Relaxed structures: Cu2PbSnTe4

Biaxial strain was applied to Cu2PbSnTe4 in the (100) plane. Positive strain is tensile. The atoms and the rest of the lattice relaxed, so that the only stress is the imposed one.

Cu2PbSnTe4 (I-4), relaxed in PBE+D3 (CP2K):
{"group": "I-4", "cell": {"a": 6.476, "c": 12.677}, "sites": [["Cu", "2b", 0, 0, 0.5], ["Cu", "2d", 0, 0.5, 0.75], ["Pb", "2c", 0, 0.5, 0.25], ["Sn", "2a", 0, 0, 0], ["Te", "8g", 0.1934, 0.7335, 0.6184]]}

Cu2PbSnTe4 (I-4), +0.8% biaxial strain in the (100) plane, relaxed in PBEsol (VASP):
{"group": "C2", "cell": {"a": 8.959, "b": 12.641, "c": 6.29, "beta": 134.17}, "sites": [["Cu", "2a", 0, 0.5019, 0], ["Cu", "2b", 0, 0.2498, 0.5], ["Pb", "2b", 0, 0.7493, 0.5], ["Sn", "2a", 0, 0.9976, 0], ["Te", "4c", 0.1919, 0.3821, 0.4567], ["Te", "4c", 0.2315, 0.1186, 0.9251]]}

Cu2PbSnTe4 (I-4), +0.8% biaxial strain in the (100) plane, relaxed in PBE+D3 (CP2K):
{"group": "C2", "cell": {"a": 8.791, "b": 12.778, "c": 6.372, "beta": 132.17}, "sites": [["Cu", "2a", 0, 0.502, 0], ["Cu", "2b", 0, 0.2543, 0.5], ["Pb", "2b", 0, 0.7375, 0.5], ["Sn", "2a", 0, 0.9924, 0], ["Te", "4c", 0.1975, 0.3843, 0.449], ["Te", "4c", 0.2233, 0.1226, 0.9134]]}

Cu2PbSnTe4 (I-4), +1.6% biaxial strain in the (100) plane, relaxed in PBEsol (VASP):
{"group": "C2", "cell": {"a": 8.919, "b": 12.742, "c": 6.204, "beta": 133.44}, "sites": [["Cu", "2a", 0, 0.5036, 0], ["Cu", "2b", 0, 0.2494, 0.5], ["Pb", "2b", 0, 0.7491, 0.5], ["Sn", "2a", 0, 0.9956, 0], ["Te", "4c", 0.1909, 0.3822, 0.4542], ["Te", "4c", 0.2305, 0.1189, 0.925]]}

Cu2PbSnTe4 (I-4), +1.6% biaxial strain in the (100) plane, relaxed in PBE+D3 (CP2K):
{"group": "C2", "cell": {"a": 8.773, "b": 12.879, "c": 6.273, "beta": 131.52}, "sites": [["Cu", "2a", 0, 0.5079, 0], ["Cu", "2b", 0, 0.2542, 0.5], ["Pb", "2b", 0, 0.7373, 0.5], ["Sn", "2a", 0, 0.9882, 0], ["Te", "4c", 0.1945, 0.3839, 0.4422], ["Te", "4c", 0.2204, 0.1223, 0.9135]]}

Cu2PbSnTe4 (I-4), +2.4% biaxial strain in the (100) plane, relaxed in PBEsol (VASP):
{"group": "C2", "cell": {"a": 8.889, "b": 12.842, "c": 6.116, "beta": 132.75}, "sites": [["Cu", "2a", 0, 0.505, 0], ["Cu", "2b", 0, 0.249, 0.5], ["Pb", "2b", 0, 0.7493, 0.5], ["Sn", "2a", 0, 0.9941, 0], ["Te", "4c", 0.1901, 0.3823, 0.4521], ["Te", "4c", 0.2301, 0.119, 0.9253]]}

Cu2PbSnTe4 (I-4), +2.4% biaxial strain in the (100) plane, relaxed in PBE+D3 (CP2K):
{"group": "C2", "cell": {"a": 8.791, "b": 12.981, "c": 6.189, "beta": 131.11}, "sites": [["Cu", "2a", 0, 0.5083, 0], ["Cu", "2b", 0, 0.2539, 0.5], ["Pb", "2b", 0, 0.7388, 0.5], ["Sn", "2a", 0, 0.9884, 0], ["Te", "4c", 0.194, 0.3835, 0.4425], ["Te", "4c", 0.2212, 0.1218, 0.9143]]}

Cu2PbSnTe4 (I-4), +2.4% biaxial strain in the (100) plane, other dimensions held, relaxed in PBEsol (VASP):
{"group": "C2", "cell": {"a": 9.124, "b": 12.842, "c": 6.375, "beta": 134.32}, "sites": [["Cu", "2a", 0, 0.5014, 0], ["Cu", "2b", 0, 0.2497, 0.5], ["Pb", "2b", 0, 0.7502, 0.5], ["Sn", "2a", 0, 0.9986, 0], ["Te", "4c", 0.1932, 0.3818, 0.4596], ["Te", "4c", 0.2322, 0.1183, 0.9265]]}

Cu2PbSnTe4 (I-4), +2.4% biaxial strain in the (100) plane, other dimensions held, relaxed in PBE+D3 (CP2K):
{"group": "C2", "cell": {"a": 9.27, "b": 12.981, "c": 6.476, "beta": 134.32}, "sites": [["Cu", "2a", 0, 0.5003, 0], ["Cu", "2b", 0, 0.2497, 0.5], ["Pb", "2b", 0, 0.7503, 0.5], ["Sn", "2a", 0, 0.9992, 0], ["Te", "4c", 0.1931, 0.3809, 0.4574], ["Te", "4c", 0.2352, 0.1194, 0.9288]]}
